Relaxed structures: TiTa

In TiTa, every Ti atom was replaced by V, Zr or Hf. Each began in the structure of TiTa, and the atoms and the lattice relaxed within its symmetry.

TiTa (R-3m), unstable to distortion according to a learned potential, relaxed in PBEsol (GPAW):
{"group": "R-3m", "cell": {"a": 2.915, "c": 14.229}, "sites": [["Ta", "3b", 0, 0, 0.5], ["Ti", "3a", 0, 0, 0]]}

TiTa (R-3m), unstable to distortion according to a learned potential, relaxed in LDA (SIESTA):
{"group": "R-3m", "cell": {"a": 2.884, "c": 14.083}, "sites": [["Ta", "3b", 0, 0, 0.5], ["Ti", "3a", 0, 0, 0]]}

VTa (R-3m), unstable to distortion according to a learned potential, relaxed in PBEsol (GPAW):
{"group": "R-3m", "cell": {"a": 2.891, "c": 13.293}, "sites": [["Ta", "3b", 0, 0, 0.5], ["V", "3a", 0, 0, 0]]}

VTa (R-3m), unstable to distortion according to a learned potential, relaxed in LDA (SIESTA) (doubtful: it relaxed to a cell whose proportions differ from the given one's by over 8%):
{"group": "R-3m", "cell": {"a": 2.966, "c": 12.128}, "sites": [["Ta", "3b", 0, 0, 0.5], ["V", "3a", 0, 0, 0]]}

ZrTa (R-3m), unstable to distortion according to a learned potential, relaxed in LDA (SIESTA):
{"group": "R-3m", "cell": {"a": 2.997, "c": 14.927}, "sites": [["Ta", "3b", 0, 0, 0.5], ["Zr", "3a", 0, 0, 0]]}

HfTa (R-3m), relaxed in PBEsol (GPAW):
{"group": "R-3m", "cell": {"a": 3.033, "c": 14.868}, "sites": [["Hf", "3a", 0, 0, 0], ["Ta", "3b", 0, 0, 0.5]]}

HfTa (R-3m), relaxed in LDA (SIESTA):
{"group": "R-3m", "cell": {"a": 2.994, "c": 14.675}, "sites": [["Hf", "3a", 0, 0, 0], ["Ta", "3b", 0, 0, 0.5]]}

HfTa (R-3m), held on the lattice of TiTa, relaxed in PBEsol (GPAW):
{"group": "R-3m", "cell": {"a": 2.915, "c": 14.229}, "sites": [["Hf", "3a", 0, 0, 0], ["Ta", "3b", 0, 0, 0.5]]}

HfTa (R-3m), held on the lattice of TiTa, relaxed in LDA (SIESTA):
{"group": "R-3m", "cell": {"a": 2.884, "c": 14.083}, "sites": [["Hf", "3a", 0, 0, 0], ["Ta", "3b", 0, 0, 0.5]]}
